Relaxed structures: Ta3W2Mo

In Ta3W2Mo, every Mo atom was replaced by V, Co or Nb. Each began in the structure of Ta3W2Mo, and the atoms and the lattice relaxed within its symmetry.

Ta3W2Mo (P4/mmm), relaxed in SG4 (VASP):
{"group": "P4/mmm", "cell": {"a": 3.21, "c": 9.621}, "sites": [["Mo", "1d", 0.5, 0.5, 0.5], ["Ta", "1a", 0, 0, 0], ["Ta", "2g", 0, 0, 0.3345], ["W", "2h", 0.5, 0.5, 0.1669]]}

Ta3W2Mo (P4/mmm), relaxed in HSE06 (our DFT code):
{"group": "P4/mmm", "cell": {"a": 3.224, "c": 9.66}, "sites": [["Mo", "1d", 0.5, 0.5, 0.5], ["Ta", "1a", 0, 0, 0], ["Ta", "2g", 0, 0, 0.3351], ["W", "2h", 0.5, 0.5, 0.1665]]}

Ta3W2Mo (P4/mmm), relaxed in HSE03 (our DFT code):
{"group": "P4/mmm", "cell": {"a": 3.224, "c": 9.662}, "sites": [["Mo", "1d", 0.5, 0.5, 0.5], ["Ta", "1a", 0, 0, 0], ["Ta", "2g", 0, 0, 0.335], ["W", "2h", 0.5, 0.5, 0.1666]]}

Ta3W2Mo (P4/mmm), relaxed in rev-vdW-DF2 (CP2K):
{"group": "P4/mmm", "cell": {"a": 3.222, "c": 9.66}, "sites": [["Mo", "1d", 0.5, 0.5, 0.5], ["Ta", "1a", 0, 0, 0], ["Ta", "2g", 0, 0, 0.3344], ["W", "2h", 0.5, 0.5, 0.1668]]}

Ta3W2V (P4/mmm), relaxed in SG4 (VASP):
{"group": "P4/mmm", "cell": {"a": 3.198, "c": 9.531}, "sites": [["Ta", "1a", 0, 0, 0], ["Ta", "2g", 0, 0, 0.3368], ["V", "1d", 0.5, 0.5, 0.5], ["W", "2h", 0.5, 0.5, 0.1702]]}

Ta3W2V (P4/mmm), relaxed in HSE06 (our DFT code):
{"group": "P4/mmm", "cell": {"a": 3.211, "c": 9.583}, "sites": [["Ta", "1a", 0, 0, 0], ["Ta", "2g", 0, 0, 0.3367], ["V", "1d", 0.5, 0.5, 0.5], ["W", "2h", 0.5, 0.5, 0.1701]]}

Ta3W2V (P4/mmm), relaxed in HSE03 (our DFT code):
{"group": "P4/mmm", "cell": {"a": 3.211, "c": 9.592}, "sites": [["Ta", "1a", 0, 0, 0], ["Ta", "2g", 0, 0, 0.3366], ["V", "1d", 0.5, 0.5, 0.5], ["W", "2h", 0.5, 0.5, 0.17]]}

Ta3W2Co (P4/mmm), relaxed in PBEsol (our DFT code):
{"group": "P4/mmm", "cell": {"a": 3.179, "c": 9.323}, "sites": [["Co", "1d", 0.5, 0.5, 0.5], ["Ta", "1a", 0, 0, 0], ["Ta", "2g", 0, 0, 0.3427], ["W", "2h", 0.5, 0.5, 0.1744]]}

Ta3W2Co (P4/mmm), relaxed in SG4 (VASP):
{"group": "P4/mmm", "cell": {"a": 3.183, "c": 9.341}, "sites": [["Co", "1d", 0.5, 0.5, 0.5], ["Ta", "1a", 0, 0, 0], ["Ta", "2g", 0, 0, 0.3428], ["W", "2h", 0.5, 0.5, 0.1743]]}

Ta3W2Co (P4/mmm), relaxed in HSE06 (our DFT code):
{"group": "P4/mmm", "cell": {"a": 3.187, "c": 9.407}, "sites": [["Co", "1d", 0.5, 0.5, 0.5], ["Ta", "1a", 0, 0, 0], ["Ta", "2g", 0, 0, 0.3406], ["W", "2h", 0.5, 0.5, 0.1749]]}

Ta3W2Co (P4/mmm), relaxed in HSE03 (our DFT code):
{"group": "P4/mmm", "cell": {"a": 3.189, "c": 9.402}, "sites": [["Co", "1d", 0.5, 0.5, 0.5], ["Ta", "1a", 0, 0, 0], ["Ta", "2g", 0, 0, 0.3409], ["W", "2h", 0.5, 0.5, 0.1749]]}

Ta3W2Nb (P4/mmm), relaxed in SG4 (VASP):
{"group": "P4/mmm", "cell": {"a": 3.227, "c": 9.756}, "sites": [["Nb", "1d", 0.5, 0.5, 0.5], ["Ta", "1a", 0, 0, 0], ["Ta", "2g", 0, 0, 0.3266], ["W", "2h", 0.5, 0.5, 0.1657]]}

Ta3W2Nb (P4/mmm), relaxed in HSE06 (our DFT code):
{"group": "P4/mmm", "cell": {"a": 3.239, "c": 9.828}, "sites": [["Nb", "1d", 0.5, 0.5, 0.5], ["Ta", "1a", 0, 0, 0], ["Ta", "2g", 0, 0, 0.3244], ["W", "2h", 0.5, 0.5, 0.1658]]}

Ta3W2Nb (P4/mmm), relaxed in HSE03 (our DFT code):
{"group": "P4/mmm", "cell": {"a": 3.238, "c": 9.842}, "sites": [["Nb", "1d", 0.5, 0.5, 0.5], ["Ta", "1a", 0, 0, 0], ["Ta", "2g", 0, 0, 0.3246], ["W", "2h", 0.5, 0.5, 0.1657]]}

Ta3W2Nb (P4/mmm), relaxed in rev-vdW-DF2 (CP2K):
{"group": "P4/mmm", "cell": {"a": 3.239, "c": 9.798}, "sites": [["Nb", "1d", 0.5, 0.5, 0.5], ["Ta", "1a", 0, 0, 0], ["Ta", "2g", 0, 0, 0.3262], ["W", "2h", 0.5, 0.5, 0.1656]]}

Ta3W2Co (P4/mmm), held on the lattice of Ta3W2Mo, relaxed in r2SCAN (our DFT code):
{"group": "P4/mmm", "cell": {"a": 3.224, "c": 9.659}, "sites": [["Co", "1d", 0.5, 0.5, 0.5], ["Ta", "1a", 0, 0, 0], ["Ta", "2g", 0, 0, 0.3409], ["W", "2h", 0.5, 0.5, 0.174]]}

Ta3W2Co (P4/mmm), held on the lattice of Ta3W2Mo, relaxed in PBEsol (our DFT code):
{"group": "P4/mmm", "cell": {"a": 3.205, "c": 9.61}, "sites": [["Co", "1d", 0.5, 0.5, 0.5], ["Ta", "1a", 0, 0, 0], ["Ta", "2g", 0, 0, 0.3416], ["W", "2h", 0.5, 0.5, 0.1739]]}

Ta3W2Co (P4/mmm), held on the lattice of Ta3W2Mo, relaxed in SG4 (VASP):
{"group": "P4/mmm", "cell": {"a": 3.21, "c": 9.62}, "sites": [["Co", "1d", 0.5, 0.5, 0.5], ["Ta", "1a", 0, 0, 0], ["Ta", "2g", 0, 0, 0.3417], ["W", "2h", 0.5, 0.5, 0.1738]]}

Ta3W2Co (P4/mmm), held on the lattice of Ta3W2Mo, relaxed in HSE06 (our DFT code):
{"group": "P4/mmm", "cell": {"a": 3.224, "c": 9.659}, "sites": [["Co", "1d", 0.5, 0.5, 0.5], ["Ta", "1a", 0, 0, 0], ["Ta", "2g", 0, 0, 0.3393], ["W", "2h", 0.5, 0.5, 0.1746]]}

Ta3W2Co (P4/mmm), held on the lattice of Ta3W2Mo, relaxed in HSE03 (our DFT code):
{"group": "P4/mmm", "cell": {"a": 3.224, "c": 9.661}, "sites": [["Co", "1d", 0.5, 0.5, 0.5], ["Ta", "1a", 0, 0, 0], ["Ta", "2g", 0, 0, 0.3396], ["W", "2h", 0.5, 0.5, 0.1746]]}
